Relaxed structures: Ca3GeO

In Ca3GeO, one Ge atom in 8 was replaced by Cl or Te. All runs used one cell of 40 atoms, in which the atoms and the lattice relaxed.

Ca3GeO (Pm-3m), relaxed in optPBE-vdW (VASP):
{"group": "Pm-3m", "cell": {"a": 4.734}, "sites": [["Ca", "3c", 0, 0.5, 0.5], ["Ge", "1a", 0, 0, 0], ["O", "1b", 0.5, 0.5, 0.5]]}

Ca3GeO (Pm-3m), relaxed in CAM-B3LYP (our DFT code):
{"group": "Pm-3m", "cell": {"a": 4.705}, "sites": [["Ca", "3c", 0, 0.5, 0.5], ["Ge", "1a", 0, 0, 0], ["O", "1b", 0.5, 0.5, 0.5]]}

Cl substituting for Ge in Ca3GeO (Pm-3m), 1 in 8, spin-polarized, relaxed in r2SCAN (our DFT code):
{"group": "Pm-3m", "cell": {"a": 9.44}, "sites": [["Ca", "12i", 0, 0.2588, 0.2588], ["Ca", "12j", 0.2518, 0.2518, 0.5], ["Cl", "1a", 0, 0, 0], ["Ge", "1b", 0.5, 0.5, 0.5], ["Ge", "3c", 0, 0.5, 0.5], ["Ge", "3d", 0, 0, 0.5], ["O", "8g", 0.2494, 0.2494, 0.2494]]}

Cl substituting for Ge in Ca3GeO (Pm-3m), 1 in 8, spin-polarized, relaxed in PBEsol (our DFT code):
{"group": "Pm-3m", "cell": {"a": 9.37}, "sites": [["Ca", "12i", 0, 0.2587, 0.2587], ["Ca", "12j", 0.2519, 0.2519, 0.5], ["Cl", "1a", 0, 0, 0], ["Ge", "1b", 0.5, 0.5, 0.5], ["Ge", "3c", 0, 0.5, 0.5], ["Ge", "3d", 0, 0, 0.5], ["O", "8g", 0.2493, 0.2493, 0.2493]]}

Cl substituting for Ge in Ca3GeO (Pm-3m), 1 in 8, spin-polarized, relaxed in optPBE-vdW (VASP):
{"group": "Pm-3m", "cell": {"a": 9.502}, "sites": [["Ca", "12i", 0, 0.2585, 0.2585], ["Ca", "12j", 0.2519, 0.2519, 0.5], ["Cl", "1a", 0, 0, 0], ["Ge", "1b", 0.5, 0.5, 0.5], ["Ge", "3c", 0, 0.5, 0.5], ["Ge", "3d", 0, 0, 0.5], ["O", "8g", 0.2495, 0.2495, 0.2495]]}

Cl substituting for Ge in Ca3GeO (Pm-3m), 1 in 8, spin-polarized, relaxed in r2SCAN+rVV10 (our DFT code):
{"group": "Pm-3m", "cell": {"a": 9.406}, "sites": [["Ca", "12i", 0, 0.2582, 0.2582], ["Ca", "12j", 0.2516, 0.2516, 0.5], ["Cl", "1a", 0, 0, 0], ["Ge", "1b", 0.5, 0.5, 0.5], ["Ge", "3c", 0, 0.5, 0.5], ["Ge", "3d", 0, 0, 0.5], ["O", "8g", 0.2495, 0.2495, 0.2495]]}

Cl substituting for Ge in Ca3GeO (Pm-3m), 1 in 8, spin-polarized, relaxed in HSE06 (our DFT code):
{"group": "Pm-3m", "cell": {"a": 9.47}, "sites": [["Ca", "12i", 0, 0.259, 0.259], ["Ca", "12j", 0.2521, 0.2521, 0.5], ["Cl", "1a", 0, 0, 0], ["Ge", "1b", 0.5, 0.5, 0.5], ["Ge", "3c", 0, 0.5, 0.5], ["Ge", "3d", 0, 0, 0.5], ["O", "8g", 0.2496, 0.2496, 0.2496]]}

Te substituting for Ge in Ca3GeO (Pm-3m), 1 in 8, relaxed in r2SCAN (our DFT code):
{"group": "Pm-3m", "cell": {"a": 9.426}, "sites": [["Ca", "12i", 0, 0.2584, 0.2584], ["Ca", "12j", 0.2519, 0.2519, 0.5], ["Ge", "1b", 0.5, 0.5, 0.5], ["Ge", "3c", 0, 0.5, 0.5], ["Ge", "3d", 0, 0, 0.5], ["O", "8g", 0.2491, 0.2491, 0.2491], ["Te", "1a", 0, 0, 0]]}

Te substituting for Ge in Ca3GeO (Pm-3m), 1 in 8, relaxed in PBEsol (our DFT code):
{"group": "Pm-3m", "cell": {"a": 9.357}, "sites": [["Ca", "12i", 0, 0.258, 0.258], ["Ca", "12j", 0.2519, 0.2519, 0.5], ["Ge", "1b", 0.5, 0.5, 0.5], ["Ge", "3c", 0, 0.5, 0.5], ["Ge", "3d", 0, 0, 0.5], ["O", "8g", 0.2491, 0.2491, 0.2491], ["Te", "1a", 0, 0, 0]]}

Te substituting for Ge in Ca3GeO (Pm-3m), 1 in 8, relaxed in AM05 (VASP):
{"group": "Pm-3m", "cell": {"a": 9.384}, "sites": [["Ca", "12i", 0, 0.2581, 0.2581], ["Ca", "12j", 0.2519, 0.2519, 0.5], ["Ge", "1b", 0.5, 0.5, 0.5], ["Ge", "3c", 0, 0.5, 0.5], ["Ge", "3d", 0, 0, 0.5], ["O", "8g", 0.2491, 0.2491, 0.2491], ["Te", "1a", 0, 0, 0]]}

Te substituting for Ge in Ca3GeO (Pm-3m), 1 in 8, relaxed in optPBE-vdW (VASP):
{"group": "Pm-3m", "cell": {"a": 9.487}, "sites": [["Ca", "12i", 0, 0.2585, 0.2585], ["Ca", "12j", 0.252, 0.252, 0.5], ["Ge", "1b", 0.5, 0.5, 0.5], ["Ge", "3c", 0, 0.5, 0.5], ["Ge", "3d", 0, 0, 0.5], ["O", "8g", 0.2492, 0.2492, 0.2492], ["Te", "1a", 0, 0, 0]]}

Te substituting for Ge in Ca3GeO (Pm-3m), 1 in 8, relaxed in r2SCAN+rVV10 (our DFT code):
{"group": "Pm-3m", "cell": {"a": 9.392}, "sites": [["Ca", "12i", 0, 0.2583, 0.2583], ["Ca", "12j", 0.2519, 0.2519, 0.5], ["Ge", "1b", 0.5, 0.5, 0.5], ["Ge", "3c", 0, 0.5, 0.5], ["Ge", "3d", 0, 0, 0.5], ["O", "8g", 0.2491, 0.2491, 0.2491], ["Te", "1a", 0, 0, 0]]}

Te substituting for Ge in Ca3GeO (Pm-3m), 1 in 8, relaxed in HSE06 (our DFT code):
{"group": "Pm-3m", "cell": {"a": 9.452}, "sites": [["Ca", "12i", 0, 0.258, 0.258], ["Ca", "12j", 0.2517, 0.2517, 0.5], ["Ge", "1b", 0.5, 0.5, 0.5], ["Ge", "3c", 0, 0.5, 0.5], ["Ge", "3d", 0, 0, 0.5], ["O", "8g", 0.2491, 0.2491, 0.2491], ["Te", "1a", 0, 0, 0]]}
